AgAuMn2F6 (P-1)

The starting structure is that of AgCuF3 (P-1), with Cu replaced by Mn, and the Ag on one of its sites replaced by Au.

Method
VASP relaxed the atoms and the lattice in PBE+U, with PBE PAW potentials (F, Mn_pv, Ag, Au), a 520 eV cutoff, Gaussian smearing of 0.05 eV, U = 3.9 eV on Mn d and 4×4×3 k-points along the computed cell's own vectors. r2SCAN was run once at that geometry, with no U, from the same starting spins. The spins are collinear and spin–orbit coupling is left out, so no moment has an orbital part. An atom's moment is the part within a sphere round it, so the atoms' moments needn't add up to the cell's. In a test, such moments on V to Ni lay typically 0.2 to 0.4 μB from measured ordered moments. In a test, a search of spin orders like the one below ended with antiparallel spins for three in four known antiferromagnets, and with parallel ones for seven in eight ferromagnets.

Computing times, on virtual CPUs of a shared server
Method | k-points | Work | Runs | Total CPU time
PBE+U (VASP) | 4×4×3 | 1 cell of 20 atoms, relaxed | 6 | 3.6 h
r2SCAN (VASP) | 4×4×3 | 1 cell of 20 atoms, fixed geometry | 1 | 88 min
A total includes any relaxation, mostly from another method's geometry, and further runs for band edges, spin states, other properties or references, whose cells and meshes can differ.

The PBE+U formation energy is against the pure elements, each relaxed by the same method but with no U on Mn. It includes the fitted corrections of Wang et al. (2021) that the Materials Project uses: −0.462 eV for each F and −1.668 eV for each Mn. In a test on known compounds, such values lay typically 0.05 eV per atom from measured enthalpies, and over 0.18 in one case of ten. It doesn't show whether the crystal is stable against other compounds.

Results
Net spin moment of the 20-atom cell: PBE+U gives 0.00 μB, r2SCAN gives 0.01 μB
Formation energy: PBE+U gives −2.097 eV/atom
Volume: PBE+U gives 14.61 Å³ per atom

In PBE+U the state given has antiparallel spins that cancel, and a gap at the computed k-points. Its spins started with sizes of 5 μB on Mn. The crystal was first relaxed from a start with parallel spins, and two other patterns of signs were then tried at that geometry. The lower lay 12 meV per atom of Mn below the first state, so it was relaxed in its turn and is the one given. The first had parallel spins, with a net moment of 20.00 μB for this cell. An order that wasn't tried may lie lower. The relaxation kept the symmetry of the atoms and their starting spins. Any distortions of under 0.02 Å were then averaged out.

Structure
The crystal is triclinic, P-1 (No. 2), with a = 5.898 Å, b = 5.989 Å, c = 8.277 Å, α = 91.2°, β = 90.4°, γ = 91.1°. These and the sites are of the conventional cell, and the computed one has 20 atoms.

Element | Site | Position | Spin moment in PBE+U (μB) | Spin moment in r2SCAN (μB)
F | 2i | 0.2578, 0.7473, 0.0334 | 0.00 | 0.00
F | 2i | 0.2668, 0.2643, 0.0537 | 0.00 | 0.00
F | 2i | 0.3080, 0.6978, 0.4568 | 0.00 | 0.00
F | 2i | 0.2510, 0.2187, 0.4033 | 0.00 | 0.00
F | 2i | 0.0943, 0.4624, 0.7419 | 0.00 | −0.01
F | 2i | 0.3731, 0.0461, 0.7481 | 0.00 | 0.01
Mn | 1c | 0, 1/2, 0 | 4.67 | 4.61
Mn | 1d | 1/2, 0, 0 | −4.66 | −4.59
Mn | 1g | 0, 1/2, 1/2 | −4.66 | −4.60
Mn | 1f | 1/2, 0, 1/2 | 4.67 | 4.60
Ag | 2i | 0.5015, 0.5064, 0.2244 | 0.00 | 0.00
Au | 2i | 0.9635, 0.0491, 0.3082 | 0.00 | 0.00